Relaxed structures: YSc4N5

Films of YSc4N5 with (100) faces were cut to different thicknesses. Each has the bulk's composition, and bare surfaces. Indices refer to the conventional cell of the ordered crystal (C2/m). On the cubic axes of the simpler crystal in which Sc and Y aren't told apart, (100) is of the type {211}. The in-plane lattice was held at the bulk's, and all atoms relaxed.

The (100) surface of YSc4N5 (C2/m), 4.6 Å film, relaxed in r2SCAN (VASP):
10
Lattice="3.2456 0 0 0 7.967 0 0 0 16.8052" pbc="T T F"
N 1.623 7.777 6.787
Sc 1.623 3.967 6.864
Sc 0 6.764 7.348
N 0 2.917 7.43
Y 1.623 1.333 8.403
N 1.623 5.317 8.403
N 0 7.716 9.375
Sc 0 3.87 9.458
Sc 1.623 6.666 9.941
N 1.623 2.857 10.019

The (100) surface of YSc4N5 (C2/m), 9.3 Å film, relaxed in r2SCAN (VASP):
20
Lattice="3.2456 0 0 0 7.967 0 0 0 21.4543" pbc="T T F"
Sc 1.623 4.102 6.785
N 1.623 7.54 6.778
N 0 2.998 7.313
Sc 0 6.681 7.614
Y 1.623 1.271 8.112
N 1.623 5.193 8.485
N 0 0.002 9.351
Sc 0 4.014 9.401
N 1.623 2.654 10.279
Sc 1.623 6.652 10.361
Sc 0 1.331 11.093
N 0 5.329 11.176
N 1.623 0.014 12.104
Sc 1.623 3.969 12.053
N 0 2.79 12.969
Y 0 6.712 13.343
Sc 1.623 1.302 13.84
N 1.623 4.985 14.141
N 0 0.443 14.676
Sc 0 3.881 14.67

The (100) surface of YSc4N5 (C2/m), 13.9 Å film, relaxed in r2SCAN (VASP):
30
Lattice="3.2456 0 0 0 7.967 0 0 0 26.1033" pbc="T T F"
N 1.623 7.569 6.746
Sc 1.623 4.085 6.781
N 0 2.988 7.311
Sc 0 6.688 7.551
Y 1.623 1.276 8.108
N 1.623 5.209 8.457
N 0 7.951 9.32
Sc 0 4 9.415
Sc 1.623 6.659 10.248
N 1.623 2.68 10.281
Sc 0 1.355 11.122
N 0 5.297 11.147
N 1.623 0.073 12.054
Sc 1.623 3.943 12.142
N 0 2.666 13.052
Y 0 6.65 13.052
Sc 1.623 1.389 13.962
N 1.623 5.26 14.049
N 0 0.036 14.957
Sc 0 3.978 14.981
N 1.623 2.652 15.822
Sc 1.623 6.641 15.855
Sc 0 1.333 16.688
N 0 5.349 16.783
N 1.623 0.123 17.646
Y 1.623 4.056 17.995
Sc 0 6.612 18.553
N 0 2.345 18.792
Sc 1.623 1.247 19.322
N 1.623 5.73 19.358

The (100) surface of YSc4N5 (C2/m), 18.6 Å film, relaxed in r2SCAN (VASP):
40
Lattice="3.2456 0 0 0 7.967 0 0 0 30.7524" pbc="T T F"
N 1.623 7.57 6.732
Sc 1.623 4.091 6.758
N 0 2.993 7.29
Sc 0 6.691 7.539
Y 1.623 1.28 8.093
N 1.623 5.209 8.439
N 0 7.956 9.304
Sc 0 4.004 9.391
Sc 1.623 6.661 10.235
N 1.623 2.678 10.263
Sc 0 1.355 11.109
N 0 5.303 11.124
N 1.623 0.065 12.04
Sc 1.623 3.941 12.105
N 0 2.676 13.032
Y 0 6.658 13.041
Sc 1.623 1.371 13.979
N 1.623 5.235 14.014
N 0 0.067 14.946
Sc 0 3.974 14.874
N 1.623 2.615 15.806
Sc 1.623 6.675 15.878
N 0 5.414 16.739
Sc 0 1.311 16.773
N 1.623 0.007 17.72
Y 1.623 3.991 17.711
Sc 0 6.708 18.647
N 0 2.617 18.713
Sc 1.623 1.327 19.643
N 1.623 5.346 19.629
N 0 0.004 20.49
Sc 0 3.988 20.517
N 1.623 2.693 21.448
Sc 1.623 6.645 21.362
N 0 5.44 22.313
Y 0 1.402 22.66
Sc 1.623 3.958 23.213
N 1.623 7.656 23.462
N 0 3.079 24.021
Sc 0 6.558 23.994
